Relaxed structures: WSi2

In WSi2, one W atom in 9 was replaced by V, Nb or Mo. All runs used one cell of 27 atoms, in which the atoms and the lattice relaxed.

V substituting for W in WSi2 (I4/mmm), 1 in 9, relaxed in PBEsol (VASP):
{"group": "I4/mmm", "cell": {"a": 9.582, "c": 7.815}, "sites": [["Si", "4e", 0, 0, 0.3306], ["Si", "16m", 0.1647, 0.1647, 0.1642], ["Si", "16n", 0, 0.3329, 0.3339], ["V", "2a", 0, 0, 0], ["W", "8h", 0.1666, 0.1666, 0.5], ["W", "8i", 0, 0.3338, 0]]}

Nb substituting for W in WSi2 (I4/mmm), 1 in 9, relaxed in PBEsol (VASP):
{"group": "I4/mmm", "cell": {"a": 9.626, "c": 7.857}, "sites": [["Nb", "2a", 0, 0, 0], ["Si", "4e", 0, 0, 0.3348], ["Si", "16m", 0.1673, 0.1673, 0.1661], ["Si", "16n", 0, 0.3331, 0.3343], ["W", "8h", 0.1669, 0.1669, 0.5], ["W", "8i", 0, 0.3343, 0]]}

Mo substituting for W in WSi2 (I4/mmm), 1 in 9, relaxed in PBEsol (VASP):
{"group": "I4/mmm", "cell": {"a": 9.609, "c": 7.818}, "sites": [["Mo", "2a", 0, 0, 0], ["Si", "4e", 0, 0, 0.3344], ["Si", "16m", 0.1665, 0.1665, 0.1653], ["Si", "16n", 0, 0.3332, 0.3345], ["W", "8h", 0.1665, 0.1665, 0.5], ["W", "8i", 0, 0.3332, 0]]}
